Crystal record: CaMg3Se4 (Cm)

This crystal was derived from MgSe (P63mc) by replacing 25% of the Mg by Ca in an ordered pattern.

Method
Structure relaxed by r2SCAN in our DFT code. Also run on that structure: the hybrid HSE06 (VASP). Relaxed separately: PBEsol (our DFT code).

Computing times, on virtual CPUs of a shared AMD EPYC server
Method | k-points | One run
r2SCAN (our DFT code) | 6×6×6 | 2.7 min on 1 CPU
PBEsol (our DFT code) | 6×6×6 | 1.9 min on 1 CPU
HSE06 (VASP) | 4×4×4 | not given
HSE03 (our DFT code) | 4×4×4 | 76 s on 2 CPUs
One run is the wall time to compute the 8-atom cell from scratch, at fixed geometry with those k-points, plus any analysis of its bands, orbitals and charges, which differs between methods.

Structure
data_CaMg3Se4
_symmetry_space_group_name_H-M 'Cm'
_symmetry_Int_Tables_number 8
_cell_length_a 15.77
_cell_length_b 4.326
_cell_length_c 7.568
_cell_angle_alpha 90
_cell_angle_beta 118.43
_cell_angle_gamma 90
loop_
_atom_site_label
_atom_site_fract_x
_atom_site_fract_y
_atom_site_fract_z
Ca1 0.9968 0 0.3268
Mg1 0.501 0 0.8377
Mg2 0.7554 0 0.4247
Mg3 0.2437 0 0.9081
Se1 0.1994 0 0.5295
Se2 0.6907 0 0.0299
Se3 0.942 0 0.6272
Se4 0.4279 0 0.0729

Properties
Property | r2SCAN | HSE06 | PBEsol
Band gap (eV) | 3.19 | 3.50 | 2.40
Formation energy (eV/atom) | −1.582 | n/a | −1.325
Volume per atom (Å³) | 28.38 | n/a | 28.03
Mean static permittivity | 6.8 | n/a | 7.4
Bulk modulus (GPa) | n/a | n/a | 39
Harmonic-mean electron mass (m_e) | 0.236 | n/a | 0.209

In r2SCAN the gap is direct in this ordered cell; the valence edge is mainly Se p; the conduction edge is mainly Mg s and Se s. LDA in the program VASP has no result, as its relaxation didn't settle in 14 steps. Local-orbital LDA in the program SIESTA has no result, as its relaxation didn't settle in 14 steps.

Stability
At 0 K, r2SCAN finds no imaginary vibration at the zone centre.